Relaxed structures: Ge3N4

The amount of O in Ge3N4 was varied, by putting it in place of one N atom (site 1 of 2) in cells of 56, 28 and 14 atoms. In each cell the atoms and the lattice relaxed.

O substituting for N (site 1 of 2) in Ge3N4 (P63/m), 3.12% O, relaxed in PBEsol:
56
Lattice="8.0757 0.0045 0 -4.034 6.9935 0 0 0 12.3925" pbc="T T T"
Ge 5.481 1.161 1.009
Ge 2.315 1.641 1.009
N -1.147 2.325 1.009
N 4.033 2.3 1.009
Ge 4.391 4.091 1.009
O 2.619 4.851 1.009
N -1.476 6.804 1.009
N -0.01 4.655 2.55
N 5.545 0.179 2.566
N 1.443 2.141 2.554
Ge -0.278 2.833 2.561
N 5.151 4.701 2.563
Ge 1.688 5.335 2.613
Ge -1.443 5.813 2.565
Ge 5.484 1.196 4.116
Ge 2.328 1.666 4.11
N -1.118 2.313 4.114
N 4.041 2.336 4.097
Ge 4.309 4.153 4.117
N 2.598 4.858 4.135
N -1.471 6.82 4.107
N 5.512 0.193 5.661
N 1.441 2.132 5.657
Ge -0.266 2.853 5.66
N 0.002 4.673 5.653
N 5.165 4.69 5.657
Ge 1.712 5.347 5.674
Ge -1.44 5.814 5.657
Ge 5.481 1.201 7.205
Ge 2.33 1.663 7.205
N -1.12 2.321 7.205
N 4.04 2.341 7.205
Ge 4.313 4.159 7.205
N 2.603 4.869 7.205
N -1.476 6.817 7.205
N 5.512 0.193 8.749
Ge 1.712 5.347 8.737
N 1.441 2.132 8.753
Ge -0.266 2.853 8.75
N 0.002 4.673 8.757
N 5.165 4.69 8.753
Ge -1.44 5.814 8.753
Ge 5.484 1.196 10.294
Ge 2.328 1.666 10.3
N -1.118 2.313 10.296
N 4.041 2.336 10.314
Ge 4.309 4.153 10.293
N 2.598 4.858 10.276
N -1.471 6.82 10.303
N 5.545 0.179 11.844
Ge -0.278 2.833 11.849
N 5.151 4.701 11.847
Ge 1.688 5.335 11.797
Ge -1.443 5.813 11.845
N 1.443 2.141 11.856
N -0.01 4.655 11.861

O substituting for N (site 1 of 2) in Ge3N4 (P63/m), 6.25% O, relaxed in PBEsol:
28
Lattice="0 0 6.2186 8.0975 -0.0029 0 -4.0513 7.0069 0" pbc="T T T"
Ge 5.491 1.17 1.012
Ge 2.321 1.642 1.012
N -1.149 2.335 1.012
N 4.042 2.308 1.012
Ge 4.403 4.1 1.012
O 2.642 4.861 1.012
N -1.489 6.814 1.012
N 5.535 0.187 2.573
N 1.442 2.138 2.561
Ge -0.276 2.844 2.567
N -0.013 4.669 2.571
N 5.173 4.697 2.573
Ge 1.691 5.352 2.602
Ge -1.448 5.825 2.575
Ge 5.493 1.206 4.122
Ge 2.329 1.671 4.122
N -1.116 2.312 4.122
N 4.044 2.346 4.122
Ge 4.309 4.163 4.122
N 2.598 4.867 4.122
N -1.48 6.836 4.122
Ge 1.691 5.352 5.642
N 5.535 0.187 5.67
N 1.442 2.138 5.682
Ge -0.276 2.844 5.677
N -0.013 4.669 5.673
N 5.173 4.697 5.67
Ge -1.448 5.825 5.669

O substituting for N (site 1 of 2) in Ge3N4 (P63/m), 12.5% O, relaxed in PBEsol:
14
Lattice="0 0 3.1445 8.1329 -0.0161 0 -4.0805 7.0076 0" pbc="T T T"
Ge 5.496 1.178 1.024
Ge 2.315 1.649 1.024
N -1.153 2.321 1.024
N 4.04 2.32 1.024
Ge 4.415 4.107 1.024
O 2.681 4.876 1.024
N -1.506 6.82 1.024
N 5.526 0.187 2.596
N 1.435 2.132 2.596
Ge -0.294 2.831 2.596
N -0.029 4.659 2.596
N 5.196 4.693 2.596
Ge 1.697 5.334 2.596
Ge -1.452 5.832 2.596
